Relaxed structures: Pd3Ni7

The amount of Zn in Pd3Ni7 was varied, by putting it in place of one Ni atom (site 4 of 4) in cells of 40 and 10 atoms. In each cell the atoms and the lattice relaxed.

Pd3Ni7 (P-6m2), spin-polarized, relaxed in AM05 (VASP):
{"group": "P-6m2", "cell": {"a": 2.574, "c": 20.602}, "sites": [["Ni", "1a", 0, 0, 0], ["Ni", "2g", 0, 0, 0.1871], ["Ni", "2h", "1/3", "2/3", 0.0934], ["Ni", "2h", "1/3", "2/3", 0.2801], ["Pd", "1d", "1/3", "2/3", 0.5], ["Pd", "2g", 0, 0, 0.3841]]}

Pd3Ni7 (P-6m2), spin-polarized, relaxed in HISS (our DFT code) (doubtful):
{"group": "P-6m2", "cell": {"a": 2.639, "c": 21.371}, "sites": [["Ni", "1a", 0, 0, 0], ["Ni", "2g", 0, 0, 0.1913], ["Ni", "2h", "1/3", "2/3", 0.0952], ["Ni", "2h", "1/3", "2/3", 0.2863], ["Pd", "1d", "1/3", "2/3", 0.5], ["Pd", "2g", 0, 0, 0.388]]}

Zn substituting for Ni (site 4 of 4) in Pd3Ni7 (P-6m2), 3.57% Zn, spin-polarized, relaxed in PBEsol (our DFT code):
{"group": "P3m1", "cell": {"a": 5.166, "c": 20.641}, "sites": [["Ni", "1a", 0, 0, 0.093], ["Ni", "1a", 0, 0, 0.7205], ["Ni", "1a", 0, 0, 0.9064], ["Ni", "1b", "1/3", "2/3", 0.1865], ["Ni", "1b", "1/3", "2/3", 0.8131], ["Ni", "1b", "1/3", "2/3", 0.9992], ["Ni", "3d", 0.0011, 0.5005, 0.0925], ["Ni", "3d", 0.0011, 0.5005, 0.2798], ["Ni", "3d", 0.3331, 0.1665, 0.9996], ["Ni", "3d", 0.3334, 0.1667, 0.8132], ["Ni", "3d", 0.3376, 0.1688, 0.1857], ["Ni", "3d", 0.5, 0.0001, 0.9064], ["Ni", "3d", 0.5001, 0.0002, 0.7205], ["Pd", "1a", 0, 0, 0.5005], ["Pd", "1b", "1/3", "2/3", 0.3841], ["Pd", "1b", "1/3", "2/3", 0.6169], ["Pd", "3d", 0.0001, 0.5, 0.5007], ["Pd", "3d", 0.3333, 0.1666, 0.6166], ["Pd", "3d", 0.3345, 0.1672, 0.3845], ["Zn", "1a", 0, 0, 0.2815]]}

Zn substituting for Ni (site 4 of 4) in Pd3Ni7 (P-6m2), 3.57% Zn, spin-polarized, relaxed in r2SCAN (our DFT code):
{"group": "P3m1", "cell": {"a": 5.2, "c": 20.768}, "sites": [["Ni", "1a", 0, 0, 0.0926], ["Ni", "1a", 0, 0, 0.7212], ["Ni", "1a", 0, 0, 0.9068], ["Ni", "1b", "1/3", "2/3", 0.1862], ["Ni", "1b", "1/3", "2/3", 0.8128], ["Ni", "1b", "1/3", "2/3", 0.999], ["Ni", "3d", 0.0004, 0.5002, 0.2792], ["Ni", "3d", 0.0013, 0.5007, 0.7211], ["Ni", "3d", 0.3298, 0.1649, 0.9995], ["Ni", "3d", 0.334, 0.167, 0.8125], ["Ni", "3d", 0.3387, 0.1693, 0.1863], ["Ni", "3d", 0.5004, 0.0008, 0.0926], ["Ni", "3d", 0.5005, 0.0011, 0.9073], ["Pd", "1a", 0, 0, 0.5003], ["Pd", "1b", "1/3", "2/3", 0.3839], ["Pd", "1b", "1/3", "2/3", 0.6175], ["Pd", "3d", 0.0001, 0.5001, 0.5005], ["Pd", "3d", 0.3334, 0.1667, 0.6171], ["Pd", "3d", 0.3346, 0.1673, 0.3834], ["Zn", "1a", 0, 0, 0.2814]]}

Zn substituting for Ni (site 4 of 4) in Pd3Ni7 (P-6m2), 14.3% Zn, spin-polarized, relaxed in PBEsol (our DFT code):
10
Lattice="2.6042 0 0 -1.3021 2.2553 0 0 0 20.5675" pbc="T T T"
Ni 0 1.504 1.88
Ni 0 0 3.807
Zn 0 1.504 5.784
Pd 0 0 7.928
Pd 0 1.504 10.317
Pd 0 0 12.696
Ni 0 1.504 14.821
Ni 0 0 16.719
Ni 0 1.504 18.629
Ni 0 0 20.539

Zn substituting for Ni (site 4 of 4) in Pd3Ni7 (P-6m2), 14.3% Zn, spin-polarized, relaxed in AM05 (VASP):
10
Lattice="2.5998 0 0 -1.2999 2.2515 0 0 0 20.5559" pbc="T T T"
Ni 0 1.501 1.879
Ni 0 0 3.804
Zn 0 1.501 5.786
Pd 0 0 7.933
Pd 0 1.501 10.314
Pd 0 0 12.685
Ni 0 1.501 14.807
Ni 0 0 16.707
Ni 0 1.501 18.617
Ni 0 0 20.526

Zn substituting for Ni (site 4 of 4) in Pd3Ni7 (P-6m2), 14.3% Zn, spin-polarized, relaxed in r2SCAN (our DFT code) (doubtful):
10
Lattice="2.6215 0 0 -1.3108 2.2703 0 0 0 20.7076" pbc="T T T"
Ni 0 1.514 1.897
Ni 0 0 3.832
Zn 0 1.514 5.82
Pd 0 0 7.964
Pd 0 1.514 10.383
Pd 0 0 12.79
Ni 0 1.514 14.934
Ni 0 0 16.821
Ni 0 1.514 18.774
Ni 0 0 20.676
